Relaxed structures: MoSSe

In a sheet of MoSSe, every Mo atom was replaced by V or W. Each began in the structure of MoSSe, and the atoms and the in-plane lattice relaxed within its symmetry.

A sheet of VSSe, spin-polarized, relaxed in r2SCAN (VASP):
6
Lattice="3.2645 0 0 0 5.6541 0 0 0 16.2938" pbc="T T F"
Se 0 3.824 6.555
S 1.632 1 6.675
V 0 1.898 8.147
V 1.632 4.812 8.147
S 1.632 1 9.619
Se 0 3.824 9.739

A sheet of VSSe, spin-polarized, relaxed in PBEsol (Quantum ESPRESSO):
6
Lattice="3.1879 0 0 0 5.5247 0 0 0 16.2938" pbc="T T F"
Se 0 3.733 6.542
S 1.594 0.977 6.675
V 0 1.858 8.147
V 1.594 4.704 8.147
S 1.594 0.977 9.619
Se 0 3.733 9.752

A sheet of VSSe, held on the lattice of MoSSe, spin-polarized, relaxed in r2SCAN (VASP):
6
Lattice="3.2514 0 0 0 5.6263 0 0 0 16.3891" pbc="T T F"
Se 0 3.805 6.598
S 1.626 0.995 6.72
V 0 1.89 8.195
V 1.626 4.787 8.195
S 1.626 0.995 9.669
Se 0 3.805 9.791

A sheet of VSSe, held on the lattice of MoSSe, spin-polarized, relaxed in PBE (GPAW):
6
Lattice="3.2499 0 0 0 5.6223 0 0 0 16.3891" pbc="T T F"
Se 0 3.801 6.577
S 1.625 0.996 6.705
V 0 1.89 8.195
V 1.625 4.782 8.195
S 1.625 0.996 9.684
Se 0 3.801 9.812
